Relaxed structures: TiSiO4

A uniaxial stress strained TiSiO4 along [11-20]. Positive strain is tensile. Indices refer to the conventional cell of the ordered crystal (P-6m2). The atoms and the rest of the lattice relaxed, so that the only stress is the imposed one.

TiSiO4 (P-6m2), relaxed in LDA (SIESTA):
{"group": "P-6m2", "cell": {"a": 5.569, "c": 9.045}, "sites": [["O", "1a", 0, 0, 0], ["O", "1d", "1/3", "2/3", 0.5], ["O", "6n", 0.1583, 0.3167, 0.238], ["Si", "2g", 0, 0, 0.1782], ["Ti", "2h", "1/3", "2/3", 0.302]]}

TiSiO4 (P-6m2), -0.5% uniaxial strain along [11-20], relaxed in PBE (VASP):
{"group": "Amm2", "cell": {"a": 9.154, "b": 5.601, "c": 9.774}, "sites": [["O", "2a", 0, 0, 0.6661], ["O", "2b", 0.5, 0, 0.334], ["O", "4c", 0.2365, 0, 0.509], ["O", "8f", 0.2365, 0.237, 0.7454], ["Si", "4c", 0.1768, 0, 0.6662], ["Ti", "4c", 0.3016, 0, 0.3339]]}

TiSiO4 (P-6m2), -0.5% uniaxial strain along [11-20], relaxed in LDA (SIESTA):
{"group": "Amm2", "cell": {"a": 9.057, "b": 5.541, "c": 9.67}, "sites": [["O", "2a", 0, 0, 0.6656], ["O", "2b", 0.5, 0, 0.3337], ["O", "4c", 0.2382, 0, 0.5085], ["O", "8f", 0.2376, 0.2379, 0.7458], ["Si", "4c", 0.1779, 0, 0.6662], ["Ti", "4c", 0.3023, 0, 0.3339]]}

TiSiO4 (P-6m2), +0.5% uniaxial strain along [11-20], relaxed in PBE (VASP):
{"group": "Amm2", "cell": {"a": 9.13, "b": 5.657, "c": 9.724}, "sites": [["O", "2a", 0, 0, 0.3328], ["O", "2b", 0.5, 0, 0.6674], ["O", "4c", 0.2368, 0, 0.4912], ["O", "8f", 0.2368, 0.2363, 0.2543], ["Si", "4c", 0.1773, 0, 0.3329], ["Ti", "4c", 0.3012, 0, 0.6672]]}

TiSiO4 (P-6m2), +0.5% uniaxial strain along [11-20], relaxed in LDA (SIESTA):
{"group": "Amm2", "cell": {"a": 9.032, "b": 5.597, "c": 9.62}, "sites": [["O", "2a", 0, 0, 0.3324], ["O", "2b", 0.5, 0, 0.6671], ["O", "4c", 0.2379, 0, 0.4918], ["O", "8f", 0.2382, 0.2371, 0.2541], ["Si", "4c", 0.1785, 0, 0.3329], ["Ti", "4c", 0.3018, 0, 0.6673]]}

TiSiO4 (P-6m2), +1% uniaxial strain along [11-20], relaxed in PBE (VASP):
{"group": "Amm2", "cell": {"a": 9.117, "b": 5.685, "c": 9.7}, "sites": [["O", "2a", 0, 0, 0.332], ["O", "2b", 0.5, 0, 0.668], ["O", "4c", 0.2368, 0, 0.4913], ["O", "8f", 0.237, 0.236, 0.2542], ["Si", "4c", 0.1776, 0, 0.3324], ["Ti", "4c", 0.3009, 0, 0.6678]]}

TiSiO4 (P-6m2), +1% uniaxial strain along [11-20], relaxed in LDA (SIESTA):
{"group": "Amm2", "cell": {"a": 9.019, "b": 5.624, "c": 9.595}, "sites": [["O", "2a", 0, 0, 0.3314], ["O", "2b", 0.5, 0, 0.6675], ["O", "4c", 0.2377, 0, 0.492], ["O", "8f", 0.2386, 0.2368, 0.2541], ["Si", "4c", 0.1787, 0, 0.3324], ["Ti", "4c", 0.3016, 0, 0.6679]]}

TiSiO4 (P-6m2), +1% uniaxial strain along [11-20], other dimensions held, relaxed in PBE (VASP):
{"group": "Amm2", "cell": {"a": 9.142, "b": 5.685, "c": 9.749}, "sites": [["O", "2a", 0, 0, 0.3325], ["O", "2b", 0.5, 0, 0.6675], ["O", "4c", 0.2368, 0, 0.4912], ["O", "8f", 0.2369, 0.2361, 0.2543], ["Si", "4c", 0.1775, 0, 0.3327], ["Ti", "4c", 0.3009, 0, 0.6674]]}

TiSiO4 (P-6m2), +1% uniaxial strain along [11-20], other dimensions held, relaxed in LDA (SIESTA):
{"group": "Amm2", "cell": {"a": 9.045, "b": 5.624, "c": 9.645}, "sites": [["O", "2a", 0, 0, 0.3323], ["O", "2b", 0.5, 0, 0.6673], ["O", "4c", 0.238, 0, 0.4918], ["O", "8f", 0.2383, 0.237, 0.2541], ["Si", "4c", 0.1787, 0, 0.3327], ["Ti", "4c", 0.3016, 0, 0.6675]]}
